Cubic LaY3P4 from first principles

This crystal was derived from LaP (Fm-3m) by replacing 75% of the La by Y in an ordered pattern.

The geometry is from r2SCAN (VASP, 450 eV cutoff) under symmetry constraints. Values from PBEsol (VASP) follow a separate relaxation.

Computing times, on virtual CPUs of a shared Intel Xeon server
Method | k-points | One run
r2SCAN (VASP) | 7×7×7 | 3.5 min on 1 CPU
PBEsol (VASP) | 7×7×7 | 1.7 min on 1 CPU
HSE06 (VASP) | 6×6×6 | 11 min on 12 CPUs
One run is the wall time to compute the 8-atom cell from scratch, at fixed geometry with those k-points, plus any analysis of its bands, orbitals and charges, which differs between methods. HSE06 (VASP) takes its exact exchange from every second k-point along each axis.

The formation energy's elemental references include orthorhombic P. The thermal expansion is from quasi-harmonic theory to first order, for the perfect crystal. Against 74 measured crystals, r2SCAN's mean coefficient was typically 10% off, and one time in ten 30% or more. PBEsol's was no worse, at 9% and 21%. The phonons were computed in supercells, with k-meshes of their own. The learned potential's expansion is only a rough guide: typically 10% off PBEsol's, and at times a third or more. The heat capacity is that of harmonic phonons and any free electrons at the static lattice, with the work of expansion. Against 65 measured crystals, the heat capacity in r2SCAN or PBEsol was typically 1.5% off, and one time in ten 5% or more.

Formation energy (eV/atom): r2SCAN gives −1.833, PBEsol gives −1.613
Volume per atom (Å³): r2SCAN gives 24.22, PBEsol gives 23.21
Mean linear thermal expansion coefficient at 300 K (10⁻⁶/K): r2SCAN gives 9.18, PBEsol gives 9.25
Heat capacity at constant pressure at 300 K (J/(K·mol of atoms)): r2SCAN gives 23.3, PBEsol gives 23.3

It has no band gap in r2SCAN. The machine-learned potential PET-OMAD-S disagrees on the mean linear thermal expansion coefficient at 300 K, giving 4.44 × 10⁻⁶/K.

At 0 K, r2SCAN finds no imaginary vibration at the zone centre. Its r2SCAN energy of mixing from LaP and YP in the Fm-3m structure is +42 meV/atom.

The crystal is cubic (Pm-3m). Its primitive cell in POSCAR format:
LaY3P4
1.0
0 5.7868 0
0 0 5.7868
5.7868 0 0
P Y La
4 3 1
Direct
0.5 0.5 0.5
0.5 0 0
0 0.5 0
0 0 0.5
0 0 0
0 0.5 0.5
0.5 0.5 0
0.5 0 0.5